Computed properties of Zr8ZnCd3O2 (P1)

This crystal was modelled from Zr4Zn2O (C2/m) by replacing 75% of the Zn by Cd in an ordered pattern.

Method
Structure relaxed by r2SCAN in our DFT code. Relaxed separately: the hybrid HSE06 (our DFT code) and PBEsol (our DFT code).

Computing times, on virtual CPUs of a shared AMD EPYC server
Method | k-points | One run
r2SCAN (our DFT code) | 6×5×5 | 3.2 min on 2 CPUs
r2SCAN (VASP) | 6×5×5 | not given
PBEsol (our DFT code) | 6×5×5 | 3.2 min on 1 CPU
r2SCAN+D3(BJ)-ATM (our DFT code) | 6×5×5 | 2.3 min on 2 CPUs
HSE06 (our DFT code) | 6×5×5 | 2.6 min on 8 CPUs
HSE12s (our DFT code) | 6×5×5 | 2.8 min on 8 CPUs
One run is the wall time to compute the 14-atom cell from scratch, at fixed geometry with those k-points, plus any analysis of its bands, orbitals and charges, which differs between methods.

HSE06 tends to make a metal's bands too wide and its moments too large, so a GGA is often nearer to measurement. The density of states is a broadened average over interpolated bands, and can be 20% or more from the value at the Fermi level itself.

Structure
The crystal is triclinic (P1). Its primitive cell in POSCAR format:
Zr8ZnCd3O2
1.0
-5.8302 1.6713 -0.0429
-0.0031 6.6745 0.0036
-1.1089 -1.6717 -6.8332
O Cd Zn Zr
2 3 1 8
Direct
0.0017 0.998 0.999
0.0044 0.5 0.9988
0.5795 0.0192 0.6636
0.5852 0.5245 0.6718
0.4162 0.4774 0.3319
0.4121 0.9791 0.3285
0.1263 0.8865 0.651
0.1287 0.3756 0.6538
0.8725 0.1155 0.3447
0.8666 0.6216 0.3402
0.2464 0.702 0.0408
0.2457 0.1946 0.0414
0.7615 0.3001 0.9625
0.7531 0.8057 0.9719

Stability
At 0 K, the machine-learned potential SevenNet-0 finds a vibration that is very soft or unstable. Its r2SCAN energy of mixing from Zr4Zn2O and Zr4Cd2O in the C2/m structure is +15 meV/atom.

Properties
Property | r2SCAN | HSE06 | PBEsol
Formation energy (eV/atom) | −0.909 | −0.857 | −0.885
Volume per atom (Å³) | 18.97 | 18.96 | 18.42
Density of states within 0.4 eV of E_F (states/eV per atom) | 0.75 | 0.58 | 0.81

It has no band gap in r2SCAN, and the states at the Fermi level are mainly Zr d. It has none in HSE06 or HSE12s either.